Relaxed structures: SnGe7

In SnGe7, one Sn atom in 4 was replaced by In, Sb or Bi. All runs used one cell of 32 atoms, in which the atoms and the lattice relaxed.

SnGe7 (P3m1), relaxed in LAK (VASP):
{"group": "P3m1", "cell": {"a": 4.153, "c": 13.748}, "sites": [["Ge", "1b", "1/3", "2/3", 0.0208], ["Ge", "1b", "1/3", "2/3", 0.5348], ["Ge", "1b", "1/3", "2/3", 0.7183], ["Ge", "1c", "2/3", "1/3", 0.2939], ["Ge", "1c", "2/3", "1/3", 0.4753], ["Ge", "1c", "2/3", "1/3", 0.7775], ["Ge", "1c", "2/3", "1/3", 0.9613], ["Sn", "1b", "1/3", "2/3", 0.218]]}

In substituting for Sn in SnGe7 (P3m1), 1 in 4, spin-polarized, relaxed in PBEsol (GPAW):
{"group": "P3m1", "cell": {"a": 8.144, "c": 13.526}, "sites": [["Ge", "1a", 0, 0, 0.0191], ["Ge", "1a", 0, 0, 0.5362], ["Ge", "1a", 0, 0, 0.7194], ["Ge", "1c", "2/3", "1/3", 0.2916], ["Ge", "1c", "2/3", "1/3", 0.4739], ["Ge", "1c", "2/3", "1/3", 0.7797], ["Ge", "1c", "2/3", "1/3", 0.9634], ["Ge", "3d", 0.0017, 0.5008, 0.0207], ["Ge", "3d", 0.1635, 0.3269, 0.2962], ["Ge", "3d", 0.1663, 0.3325, 0.9598], ["Ge", "3d", 0.1672, 0.3345, 0.7768], ["Ge", "3d", 0.1674, 0.3348, 0.4769], ["Ge", "3d", 0.5007, 0.0014, 0.719], ["Ge", "3d", 0.5009, 0.0017, 0.5361], ["In", "1a", 0, 0, 0.2099], ["Sn", "3d", 0.0047, 0.5023, 0.2168]]}

Sb substituting for Sn in SnGe7 (P3m1), 1 in 4, relaxed in PBEsol (GPAW):
{"group": "P3m1", "cell": {"a": 8.202, "c": 13.433}, "sites": [["Ge", "1a", 0, 0, 0.0165], ["Ge", "1a", 0, 0, 0.5354], ["Ge", "1a", 0, 0, 0.7201], ["Ge", "1c", "2/3", "1/3", 0.2956], ["Ge", "1c", "2/3", "1/3", 0.4791], ["Ge", "1c", "2/3", "1/3", 0.7753], ["Ge", "1c", "2/3", "1/3", 0.9594], ["Ge", "3d", 0.0005, 0.5003, 0.5349], ["Ge", "3d", 0.0007, 0.5003, 0.7198], ["Ge", "3d", 0.1663, 0.3327, 0.4781], ["Ge", "3d", 0.1664, 0.3329, 0.7775], ["Ge", "3d", 0.1678, 0.3355, 0.9625], ["Ge", "3d", 0.1703, 0.3405, 0.2934], ["Ge", "3d", 0.5009, 0.0019, 0.0186], ["Sb", "1a", 0, 0, 0.2185], ["Sn", "3d", 0.5028, 0.0056, 0.2152]]}

Bi substituting for Sn in SnGe7 (P3m1), 1 in 4, relaxed in PBEsol (GPAW):
{"group": "P3m1", "cell": {"a": 8.206, "c": 13.507}, "sites": [["Bi", "1a", 0, 0, 0.2174], ["Ge", "1a", 0, 0, 0.0109], ["Ge", "1a", 0, 0, 0.5354], ["Ge", "1a", 0, 0, 0.7195], ["Ge", "1c", "2/3", "1/3", 0.2956], ["Ge", "1c", "2/3", "1/3", 0.4787], ["Ge", "1c", "2/3", "1/3", 0.7766], ["Ge", "1c", "2/3", "1/3", 0.9599], ["Ge", "3d", 0.1669, 0.3338, 0.7762], ["Ge", "3d", 0.1672, 0.3344, 0.4794], ["Ge", "3d", 0.1684, 0.3367, 0.96], ["Ge", "3d", 0.1739, 0.3477, 0.2963], ["Ge", "3d", 0.5002, 0.0005, 0.7197], ["Ge", "3d", 0.5003, 0.0006, 0.5364], ["Ge", "3d", 0.5005, 0.001, 0.0187], ["Sn", "3d", 0.5023, 0.0046, 0.2152]]}

Bi substituting for Sn in SnGe7 (P3m1), 1 in 4, relaxed in LAK (VASP):
{"group": "P3m1", "cell": {"a": 8.361, "c": 13.777}, "sites": [["Bi", "1a", 0, 0, 0.2188], ["Ge", "1a", 0, 0, 0.0121], ["Ge", "1a", 0, 0, 0.5344], ["Ge", "1a", 0, 0, 0.7188], ["Ge", "1c", "2/3", "1/3", 0.2955], ["Ge", "1c", "2/3", "1/3", 0.4779], ["Ge", "1c", "2/3", "1/3", 0.7772], ["Ge", "1c", "2/3", "1/3", 0.9606], ["Ge", "3d", 0.1673, 0.3346, 0.4784], ["Ge", "3d", 0.1674, 0.3347, 0.7767], ["Ge", "3d", 0.1685, 0.3369, 0.9611], ["Ge", "3d", 0.1737, 0.3474, 0.2958], ["Ge", "3d", 0.5006, 0.0011, 0.535], ["Ge", "3d", 0.5007, 0.0014, 0.7182], ["Ge", "3d", 0.5009, 0.0018, 0.0195], ["Sn", "3d", 0.5022, 0.0044, 0.2167]]}
